Relaxed structures: CH5NO2

Hydrostatic pressure was applied to CH5NO2. The atoms and the lattice relaxed at each pressure.

CH5NO2 (Pc), relaxed in r2SCAN+D3(BJ) (our DFT code) (doubtful):
{"group": "Pc", "cell": {"a": 3.613, "b": 4.657, "c": 9.029, "beta": 90.38}, "sites": [["C", "2a", 0.9971, 0.124, 0.4989], ["H", "2a", 0.3259, 0.4596, 0.1023], ["H", "2a", 0.3499, 0.3913, 0.2865], ["H", "2a", 0.659, 0.2357, 0.169], ["H", "2a", 0.6746, 0.406, 0.6984], ["H", "2a", 0.9901, 0.0578, 0.9199], ["N", "2a", 0.5023, 0.4182, 0.1904], ["O", "2a", 0.0906, 0.3657, 0.4494], ["O", "2a", 0.9116, 0.0737, 0.6312]]}

CH5NO2 (Pc), relaxed in rVV10 (our DFT code):
{"group": "Pc", "cell": {"a": 3.722, "b": 4.683, "c": 9.051, "beta": 90.49}, "sites": [["C", "2a", 0.9968, 0.1236, 0.4985], ["H", "2a", 0.3281, 0.4597, 0.1024], ["H", "2a", 0.3538, 0.3899, 0.2876], ["H", "2a", 0.6556, 0.2338, 0.1686], ["H", "2a", 0.6726, 0.4068, 0.6985], ["H", "2a", 0.9911, 0.0584, 0.9193], ["N", "2a", 0.5027, 0.4171, 0.1908], ["O", "2a", 0.0989, 0.3648, 0.4497], ["O", "2a", 0.9015, 0.0752, 0.6307]]}

CH5NO2 (Pc), relaxed in PBEsol+D3(BJ) (VASP):
{"group": "Pc", "cell": {"a": 3.761, "b": 4.615, "c": 8.937, "beta": 91.43}, "sites": [["C", "2a", 0, 0.1266, 0.9998], ["H", "2a", 0.001, 0.057, 0.4183], ["H", "2a", 0.3295, 0.4048, 0.194], ["H", "2a", 0.3486, 0.2272, 0.666], ["H", "2a", 0.6486, 0.391, 0.791], ["H", "2a", 0.6724, 0.4602, 0.602], ["N", "2a", 0.4997, 0.4157, 0.6898], ["O", "2a", 0.1155, 0.0784, 0.1318], ["O", "2a", 0.8834, 0.369, 0.9533]]}

CH5NO2 (Pc), relaxed in BEEF-vdW (VASP):
{"group": "Pc", "cell": {"a": 3.891, "b": 4.759, "c": 9.232, "beta": 91.74}, "sites": [["C", "2a", 0.9994, 0.1263, 0.9992], ["H", "2a", 0.0009, 0.0491, 0.4204], ["H", "2a", 0.3382, 0.4133, 0.1962], ["H", "2a", 0.3572, 0.2375, 0.6658], ["H", "2a", 0.6413, 0.3892, 0.7863], ["H", "2a", 0.6644, 0.4597, 0.607], ["N", "2a", 0.5004, 0.4164, 0.69], ["O", "2a", 0.1118, 0.0762, 0.1272], ["O", "2a", 0.8851, 0.3616, 0.954]]}

CH5NO2 (Pc), relaxed in r2SCAN+D3(BJ)-ATM (our DFT code):
{"group": "Pc", "cell": {"a": 3.631, "b": 4.664, "c": 9.042, "beta": 90.13}, "sites": [["C", "2a", 0.9974, 0.1247, 0.4991], ["H", "2a", 0.3265, 0.4596, 0.1026], ["H", "2a", 0.3503, 0.391, 0.2866], ["H", "2a", 0.6578, 0.2354, 0.1686], ["H", "2a", 0.6738, 0.4068, 0.698], ["H", "2a", 0.9909, 0.0565, 0.92], ["N", "2a", 0.5021, 0.4178, 0.1903], ["O", "2a", 0.0931, 0.3659, 0.4499], ["O", "2a", 0.9092, 0.0741, 0.631]]}

CH5NO2 (Pc), relaxed in HSE06+D3(BJ) (our DFT code):
{"group": "Pc", "cell": {"a": 3.847, "b": 4.655, "c": 9.042, "beta": 92.49}, "sites": [["C", "2a", 0.9982, 0.1283, 0.0001], ["H", "2a", 0.3369, 0.4095, 0.1933], ["H", "2a", 0.3563, 0.2321, 0.6651], ["H", "2a", 0.644, 0.391, 0.789], ["H", "2a", 0.6673, 0.4593, 0.6055], ["H", "2a", 0.9971, 0.0503, 0.4195], ["N", "2a", 0.5013, 0.4158, 0.6896], ["O", "2a", 0.1177, 0.0782, 0.1284], ["O", "2a", 0.88, 0.365, 0.9556]]}

CH5NO2 (Pc), relaxed in LDA (SIESTA):
{"group": "Pc", "cell": {"a": 3.519, "b": 4.565, "c": 8.772, "beta": 91.31}, "sites": [["C", "2a", 0.9966, 0.1296, 0.5006], ["H", "2a", 0.3164, 0.4495, 0.0944], ["H", "2a", 0.3405, 0.3847, 0.2912], ["H", "2a", 0.6669, 0.21, 0.1699], ["H", "2a", 0.6873, 0.4097, 0.6955], ["H", "2a", 0.9921, 0.0672, 0.92], ["N", "2a", 0.5031, 0.4051, 0.1895], ["O", "2a", 0.0976, 0.3756, 0.4472], ["O", "2a", 0.9008, 0.0889, 0.6378]]}

CH5NO2 (Pc), at 1 GPa, relaxed in r2SCAN+D3(BJ) (our DFT code):
{"group": "Pc", "cell": {"a": 3.501, "b": 4.601, "c": 8.939, "beta": 91.39}, "sites": [["C", "2a", 0.9955, 0.115, 0.4976], ["H", "2a", 0.3216, 0.4671, 0.1009], ["H", "2a", 0.3459, 0.3964, 0.2868], ["H", "2a", 0.6693, 0.2451, 0.1709], ["H", "2a", 0.6773, 0.3929, 0.7016], ["H", "2a", 0.985, 0.0687, 0.9178], ["N", "2a", 0.5035, 0.4275, 0.1915], ["O", "2a", 0.076, 0.3619, 0.4468], ["O", "2a", 0.9271, 0.0623, 0.6323]]}

CH5NO2 (Pc), at 1 GPa, relaxed in PBEsol+D3(BJ) (VASP):
{"group": "Pc", "cell": {"a": 3.575, "b": 4.57, "c": 8.843, "beta": 90.69}, "sites": [["C", "2a", 0.997, 0.1185, 0.4982], ["H", "2a", 0.3211, 0.465, 0.0994], ["H", "2a", 0.3456, 0.3946, 0.2903], ["H", "2a", 0.6649, 0.2344, 0.1693], ["H", "2a", 0.678, 0.3945, 0.6985], ["H", "2a", 0.992, 0.0687, 0.9171], ["N", "2a", 0.5026, 0.4228, 0.1911], ["O", "2a", 0.095, 0.3666, 0.4484], ["O", "2a", 0.905, 0.0691, 0.6337]]}

CH5NO2 (Pc), at 1 GPa, relaxed in r2SCAN+D3(BJ)-ATM (our DFT code):
{"group": "Pc", "cell": {"a": 3.513, "b": 4.609, "c": 8.952, "beta": 91.29}, "sites": [["C", "2a", 0.9956, 0.1159, 0.4978], ["H", "2a", 0.3221, 0.4667, 0.1011], ["H", "2a", 0.3464, 0.3957, 0.2868], ["H", "2a", 0.6682, 0.2441, 0.1705], ["H", "2a", 0.6771, 0.3943, 0.7013], ["H", "2a", 0.985, 0.0674, 0.918], ["N", "2a", 0.5034, 0.4266, 0.1914], ["O", "2a", 0.0783, 0.3621, 0.4471], ["O", "2a", 0.9251, 0.0633, 0.6321]]}

CH5NO2 (Pc), at 1 GPa, relaxed in HSE06+D3(BJ) (our DFT code):
{"group": "Pc", "cell": {"a": 3.654, "b": 4.597, "c": 8.929, "beta": 90.08}, "sites": [["C", "2a", 0.9976, 0.1199, 0.498], ["H", "2a", 0.3273, 0.4654, 0.1029], ["H", "2a", 0.3516, 0.3944, 0.2886], ["H", "2a", 0.6573, 0.2391, 0.1686], ["H", "2a", 0.6716, 0.3989, 0.6989], ["H", "2a", 0.9913, 0.0623, 0.9175], ["N", "2a", 0.5019, 0.4231, 0.1913], ["O", "2a", 0.0987, 0.3628, 0.4501], ["O", "2a", 0.9039, 0.0684, 0.6301]]}

CH5NO2 (Pc), at 1 GPa, relaxed in LDA (SIESTA):
{"group": "Pc", "cell": {"a": 3.403, "b": 4.538, "c": 8.723, "beta": 92.08}, "sites": [["C", "2a", 0.9952, 0.1209, 0.5001], ["H", "2a", 0.312, 0.4565, 0.0929], ["H", "2a", 0.3354, 0.3885, 0.2906], ["H", "2a", 0.6768, 0.2192, 0.1712], ["H", "2a", 0.6908, 0.3985, 0.698], ["H", "2a", 0.9873, 0.0771, 0.919], ["N", "2a", 0.504, 0.4136, 0.1899], ["O", "2a", 0.0851, 0.3701, 0.4451], ["O", "2a", 0.9147, 0.0787, 0.6394]]}

CH5NO2 (Pc), at 2 GPa, relaxed in r2SCAN+D3(BJ) (our DFT code):
{"group": "Pc", "cell": {"a": 3.418, "b": 4.557, "c": 8.877, "beta": 91.78}, "sites": [["C", "2a", 0.995, 0.1059, 0.4964], ["H", "2a", 0.3177, 0.4759, 0.1005], ["H", "2a", 0.3425, 0.4026, 0.2875], ["H", "2a", 0.6772, 0.2561, 0.1719], ["H", "2a", 0.6777, 0.3789, 0.7037], ["H", "2a", 0.9834, 0.0787, 0.9156], ["N", "2a", 0.5037, 0.4381, 0.1924], ["O", "2a", 0.0659, 0.3571, 0.4455], ["O", "2a", 0.938, 0.0502, 0.6326]]}

CH5NO2 (Pc), at 2 GPa, relaxed in PBEsol+D3(BJ) (VASP):
{"group": "Pc", "cell": {"a": 3.463, "b": 4.527, "c": 8.789, "beta": 91.43}, "sites": [["C", "2a", 0.9963, 0.1087, 0.4967], ["H", "2a", 0.3157, 0.4743, 0.0989], ["H", "2a", 0.3412, 0.4017, 0.2908], ["H", "2a", 0.6747, 0.2471, 0.1709], ["H", "2a", 0.6799, 0.379, 0.7012], ["H", "2a", 0.9903, 0.0794, 0.9146], ["N", "2a", 0.503, 0.4347, 0.1924], ["O", "2a", 0.081, 0.3622, 0.4464], ["O", "2a", 0.9192, 0.0557, 0.6342]]}

CH5NO2 (Pc), at 2 GPa, relaxed in r2SCAN+D3(BJ)-ATM (our DFT code):
{"group": "Pc", "cell": {"a": 3.43, "b": 4.561, "c": 8.886, "beta": 91.7}, "sites": [["C", "2a", 0.9949, 0.1069, 0.4965], ["H", "2a", 0.3185, 0.4755, 0.1006], ["H", "2a", 0.343, 0.4021, 0.2875], ["H", "2a", 0.6764, 0.2552, 0.1717], ["H", "2a", 0.6777, 0.38, 0.7035], ["H", "2a", 0.9824, 0.0773, 0.9157], ["N", "2a", 0.5038, 0.4373, 0.1923], ["O", "2a", 0.0675, 0.3577, 0.4457], ["O", "2a", 0.937, 0.0511, 0.6325]]}

CH5NO2 (Pc), at 2 GPa, relaxed in HSE06+D3(BJ) (our DFT code):
{"group": "Pc", "cell": {"a": 3.543, "b": 4.552, "c": 8.861, "beta": 91.18}, "sites": [["C", "2a", 0.9961, 0.1136, 0.4969], ["H", "2a", 0.3229, 0.47, 0.1016], ["H", "2a", 0.3481, 0.398, 0.2887], ["H", "2a", 0.6658, 0.2452, 0.1705], ["H", "2a", 0.6753, 0.3897, 0.7015], ["H", "2a", 0.9868, 0.0708, 0.9161], ["N", "2a", 0.503, 0.4294, 0.1922], ["O", "2a", 0.0857, 0.3608, 0.4474], ["O", "2a", 0.9174, 0.0607, 0.6311]]}

CH5NO2 (Pc), at 2 GPa, relaxed in LDA (SIESTA):
{"group": "Pc", "cell": {"a": 3.319, "b": 4.511, "c": 8.684, "beta": 92.38}, "sites": [["C", "2a", 0.9941, 0.1102, 0.499], ["H", "2a", 0.3083, 0.4677, 0.0926], ["H", "2a", 0.3318, 0.3948, 0.2909], ["H", "2a", 0.6858, 0.2329, 0.1718], ["H", "2a", 0.6918, 0.383, 0.7003], ["H", "2a", 0.9835, 0.0876, 0.9167], ["N", "2a", 0.5047, 0.4262, 0.1907], ["O", "2a", 0.0753, 0.363, 0.4441], ["O", "2a", 0.9259, 0.0647, 0.6398]]}

CH5NO2 (Pc), at 3 GPa, relaxed in r2SCAN+D3(BJ) (our DFT code):
{"group": "Pc", "cell": {"a": 3.351, "b": 4.517, "c": 8.819, "beta": 91.88}, "sites": [["C", "2a", 0.9949, 0.096, 0.495], ["H", "2a", 0.3141, 0.4866, 0.1007], ["H", "2a", 0.3398, 0.4101, 0.2887], ["H", "2a", 0.6769, 0.363, 0.7056], ["H", "2a", 0.6843, 0.2693, 0.1726], ["H", "2a", 0.9831, 0.0886, 0.9128], ["N", "2a", 0.5037, 0.4506, 0.1935], ["O", "2a", 0.057, 0.3516, 0.4447], ["O", "2a", 0.9473, 0.0364, 0.6324]]}

CH5NO2 (Pc), at 3 GPa, relaxed in rVV10 (our DFT code):
{"group": "Pc", "cell": {"a": 3.422, "b": 4.533, "c": 8.865, "beta": 92.17}, "sites": [["C", "2a", 0.9952, 0.0957, 0.4939], ["H", "2a", 0.3141, 0.4865, 0.1013], ["H", "2a", 0.3425, 0.4111, 0.29], ["H", "2a", 0.6749, 0.3606, 0.706], ["H", "2a", 0.6827, 0.2699, 0.1732], ["H", "2a", 0.986, 0.0891, 0.9115], ["N", "2a", 0.5036, 0.4515, 0.1944], ["O", "2a", 0.0604, 0.3532, 0.4442], ["O", "2a", 0.9419, 0.0357, 0.6315]]}

CH5NO2 (Pc), at 3 GPa, relaxed in PBEsol+D3(BJ) (VASP):
{"group": "Pc", "cell": {"a": 3.379, "b": 4.491, "c": 8.737, "beta": 91.71}, "sites": [["C", "2a", 0.9967, 0.0983, 0.4953], ["H", "2a", 0.3106, 0.4849, 0.099], ["H", "2a", 0.3375, 0.4093, 0.2918], ["H", "2a", 0.6796, 0.3625, 0.7032], ["H", "2a", 0.6825, 0.2611, 0.1719], ["H", "2a", 0.9924, 0.0899, 0.912], ["N", "2a", 0.5027, 0.4478, 0.1936], ["O", "2a", 0.0698, 0.3566, 0.4453], ["O", "2a", 0.9294, 0.0414, 0.634]]}

CH5NO2 (Pc), at 3 GPa, relaxed in r2SCAN+D3(BJ)-ATM (our DFT code):
{"group": "Pc", "cell": {"a": 3.362, "b": 4.521, "c": 8.828, "beta": 91.77}, "sites": [["C", "2a", 0.9949, 0.0968, 0.4951], ["H", "2a", 0.3148, 0.4866, 0.1009], ["H", "2a", 0.3401, 0.41, 0.2887], ["H", "2a", 0.6768, 0.3637, 0.7055], ["H", "2a", 0.6836, 0.2689, 0.1724], ["H", "2a", 0.9828, 0.0873, 0.9128], ["N", "2a", 0.5037, 0.4503, 0.1935], ["O", "2a", 0.0581, 0.3522, 0.445], ["O", "2a", 0.9465, 0.0368, 0.6322]]}

CH5NO2 (Pc), at 3 GPa, relaxed in HSE06+D3(BJ) (our DFT code):
{"group": "Pc", "cell": {"a": 3.459, "b": 4.508, "c": 8.812, "beta": 91.52}, "sites": [["C", "2a", 0.9959, 0.1041, 0.4954], ["H", "2a", 0.3182, 0.4804, 0.1018], ["H", "2a", 0.3451, 0.4059, 0.2898], ["H", "2a", 0.6738, 0.2588, 0.1716], ["H", "2a", 0.6751, 0.3732, 0.7037], ["H", "2a", 0.9865, 0.0805, 0.9133], ["N", "2a", 0.503, 0.4421, 0.1935], ["O", "2a", 0.0752, 0.3565, 0.4463], ["O", "2a", 0.9284, 0.0466, 0.6308]]}

CH5NO2 (Pc), at 3 GPa, relaxed in LDA (SIESTA):
{"group": "Pc", "cell": {"a": 3.253, "b": 4.479, "c": 8.63, "beta": 92.2}, "sites": [["C", "2a", 0.9957, 0.0945, 0.497], ["H", "2a", 0.3028, 0.4856, 0.0939], ["H", "2a", 0.3281, 0.4058, 0.2927], ["H", "2a", 0.6879, 0.3581, 0.7029], ["H", "2a", 0.6942, 0.2561, 0.1719], ["H", "2a", 0.9907, 0.1014, 0.9124], ["N", "2a", 0.5036, 0.447, 0.1925], ["O", "2a", 0.0633, 0.3532, 0.4438], ["O", "2a", 0.935, 0.0421, 0.6388]]}

CH5NO2 (Pc), at 4 GPa, relaxed in r2SCAN+D3(BJ) (our DFT code):
{"group": "Pc", "cell": {"a": 3.299, "b": 4.475, "c": 8.764, "beta": 91.59}, "sites": [["C", "2a", 0.995, 0.0854, 0.4931], ["H", "2a", 0.3113, 0.4999, 0.6019], ["H", "2a", 0.3375, 0.4205, 0.2906], ["H", "2a", 0.6749, 0.3436, 0.7076], ["H", "2a", 0.6911, 0.286, 0.1733], ["H", "2a", 0.9829, 0.0976, 0.9086], ["N", "2a", 0.5036, 0.4664, 0.1952], ["O", "2a", 0.0481, 0.3463, 0.4447], ["O", "2a", 0.9568, 0.0194, 0.6311]]}

CH5NO2 (Pc), at 4 GPa, relaxed in PBEsol+D3(BJ) (VASP):
{"group": "Pc", "cell": {"a": 3.306, "b": 4.46, "c": 8.701, "beta": 91.8}, "sites": [["C", "2a", 0.9972, 0.0884, 0.4936], ["H", "2a", 0.3054, 0.4961, 0.0999], ["H", "2a", 0.3349, 0.4173, 0.2933], ["H", "2a", 0.6785, 0.346, 0.7051], ["H", "2a", 0.6891, 0.2755, 0.1725], ["H", "2a", 0.9954, 0.0991, 0.9089], ["N", "2a", 0.5021, 0.4611, 0.195], ["O", "2a", 0.0612, 0.3509, 0.4447], ["O", "2a", 0.9374, 0.0268, 0.633]]}

CH5NO2 (Pc), at 4 GPa, relaxed in r2SCAN+D3(BJ)-ATM (our DFT code):
{"group": "Pc", "cell": {"a": 3.308, "b": 4.482, "c": 8.771, "beta": 91.58}, "sites": [["C", "2a", 0.9958, 0.0863, 0.4933], ["H", "2a", 0.311, 0.4992, 0.1019], ["H", "2a", 0.3374, 0.4197, 0.2906], ["H", "2a", 0.6742, 0.3451, 0.7073], ["H", "2a", 0.6897, 0.285, 0.173], ["H", "2a", 0.9866, 0.0967, 0.909], ["N", "2a", 0.503, 0.4653, 0.195], ["O", "2a", 0.049, 0.3467, 0.4448], ["O", "2a", 0.9544, 0.0206, 0.6311]]}

CH5NO2 (Pc), at 4 GPa, relaxed in HSE06+D3(BJ) (our DFT code):
{"group": "Pc", "cell": {"a": 3.392, "b": 4.476, "c": 8.753, "beta": 91.69}, "sites": [["C", "2a", 0.9974, 0.0953, 0.4941], ["H", "2a", 0.313, 0.4892, 0.1019], ["H", "2a", 0.3417, 0.413, 0.291], ["H", "2a", 0.6732, 0.3585, 0.7051], ["H", "2a", 0.6797, 0.2712, 0.1724], ["H", "2a", 0.9942, 0.0897, 0.9111], ["N", "2a", 0.5019, 0.4535, 0.1945], ["O", "2a", 0.0641, 0.3522, 0.4453], ["O", "2a", 0.936, 0.0342, 0.6306]]}

CH5NO2 (Pc), at 4 GPa, relaxed in LDA (SIESTA):
{"group": "Pc", "cell": {"a": 3.192, "b": 4.439, "c": 8.588, "beta": 91.69}, "sites": [["C", "2a", 0.9981, 0.0761, 0.4931], ["H", "2a", 0.0023, 0.1149, 0.9044], ["H", "2a", 0.2949, 0.4895, 0.5981], ["H", "2a", 0.3267, 0.4231, 0.297], ["H", "2a", 0.6819, 0.3245, 0.7062], ["H", "2a", 0.7014, 0.2877, 0.1718], ["N", "2a", 0.5016, 0.4756, 0.1962], ["O", "2a", 0.0533, 0.3427, 0.4448], ["O", "2a", 0.9409, 0.0115, 0.6346]]}
